Crystal record: Zr2VC3 (P-3m1)

Zr2VC3 was built from Ta2VC3 (P-3m1; itself made from TaC by substitution) by replacing Ta by Zr.

We optimised the atoms and lattice with plane-wave r2SCAN in our DFT code, keeping the symmetry. For comparison we relaxed it with PBEsol (our DFT code).

Computing times, on virtual CPUs of a shared AMD EPYC server
Method | k-points | One run
r2SCAN (our DFT code) | 13×13×5 | 21 s on 1 CPU
PBEsol (our DFT code) | 13×13×5 | 21 s on 1 CPU
mBEEF (VASP) | 13×13×5 | not given
revTPSS (VASP) | 13×13×5 | not given
HSE06 (our DFT code) | 11×11×4 | 41 s on 2 CPUs
PBEsol+DMFT (w2dynamics) | 18×18×6 | not given
One run is the wall time to compute the 6-atom cell from scratch, at fixed geometry with those k-points, plus any analysis of its bands, orbitals and charges, which differs between methods. DMFT's k-points and times are for primitive cells, which can have fewer atoms, and one run covers its bands and all the iterations of its loop.

The formation energy's elemental references include diamond-cubic C. The plasma energy is the unscreened one, from the bands' slopes on the Fermi surface, which was sampled on a fine grid of its own, and not on the k-mesh. It is not the plasmon's energy, which is shifted by transitions between bands. Among metals that have been measured, Drude fits to optical data mostly come within 10% of such values for simple and noble metals. They are up to about 40% lower for transition metals and their compounds, and lower still for strongly correlated ones. The mean over directions is a root mean square. The resistivity is only the part that phonons cause in a perfect, ordered crystal, by the Boltzmann equation with harmonic phonons and no thermal expansion. In tests, half of 74 compounds measured 1.1 to 2 times r2SCAN's value, or 1.2 to 2.1 times PBEsol's, in part from their defects. A quarter measured more, carbides often several times as much, and a few about a third less than was computed. With a mean free path under about 3 nm a real metal's resistivity begins to saturate. That is left out, and may be why PBEsol puts titanium's and vanadium's about 25% high. The mean over directions is the inverse of the mean conductivity, and is near a polycrystal's value.

Method | Formation energy (eV/atom) | Volume per atom (Å³) | Resistivity from phonons at 300 K (mean over directions), in μΩ cm | Drude plasma energy (mean over directions), in eV
r2SCAN | −0.808 | 11.62 | n/a | 3.81
PBEsol | −0.709 | 11.34 | 62.9 | 3.71

It has no band gap in r2SCAN. It has none in HSE06 either. Dynamical mean-field theory (PBEsol+DMFT in w2dynamics; U = 4.9 eV and J = 0.64 eV on V d) describes the paramagnet at 600 K. Such results depend on U and J. The paramagnet is a Fermi liquid. It has a mass enhancement of 1.1 and no large unscreened d moment.

At 0 K, r2SCAN finds an imaginary vibration in a supercell of 300 atoms, which may only come from too few k-points, though PBEsol finds no imaginary vibration in a supercell of 300 atoms.

Trigonal, P-3m1 (No. 164), with a = 3.210 Å, c = 7.816 Å
C 2d (1/3, 2/3, 0.355), 1a (0, 0, 0)
V 1b (0, 0, 1/2)
Zr 2d (2/3, 1/3, 0.177)